Mg3Si2GeAs6 (P31m)

Mg3Si2GeAs6 was built from MgGeN2 (P3m1; itself made from AlN by substitution) by replacing 66.7% of the Ge by Si in an ordered pattern, then replacing N by As.

Method
We optimised the atoms and lattice with plane-wave r2SCAN in VASP, keeping the symmetry. We then ran LAK (VASP) on the result. For comparison we relaxed it with PBEsol (VASP) and the machine-learned potential MACE-MPA-0.

Computing times, on virtual CPUs of a shared server
Method | k-points | One run
r2SCAN (VASP) | 5×6×6 | not given
r2SCAN (GPAW) | 5×6×6 | 27 min on 8 CPUs
PBEsol (VASP) | 5×6×6 | not given
LAK (VASP) | 5×6×6 | not given
HSE06 (VASP) | 3×3×3 | not given
MACE-MPA-0 | n/a | under 1 s on 1 CPU
One run is the wall time to compute the 12-atom cell from scratch, at fixed geometry with those k-points, plus any analysis of its bands, orbitals and charges, which differs between methods.

The density of states is a broadened average over interpolated bands, and can be 20% or more from the value at the Fermi level itself.

Structure
The crystal is trigonal, P31m (No. 157), with a = 7.034 Å, c = 6.824 Å. Its sites are As 2b (1/3, 2/3, 0.143), 1a (0, 0, 0.124), 3c (0, 0.6566, 0.618); Mg 3c (0, 0.6624, 0.015); Si 2b (1/3, 2/3, 0.472); Ge 1a (0, 0, 0.467).

Properties
Property | Method and value
Formation energy (eV/atom) | r2SCAN gives −0.241, PBEsol gives −0.110, MACE-MPA-0 gives −0.176
Volume per atom (Å³) | r2SCAN gives 24.37, PBEsol gives 24.33, MACE-MPA-0 gives 25.72
Bulk modulus (GPa) | MACE-MPA-0 gives 43
Density of states within 0.4 eV of E_F (states/eV per atom) | r2SCAN gives 0.21, PBEsol gives 0.31, LAK gives 0.16

It has no band gap in r2SCAN, and the states at the Fermi level are mainly As p.

Stability
At 0 K, MACE-MPA-0 finds no imaginary vibration in a supercell of 24 atoms.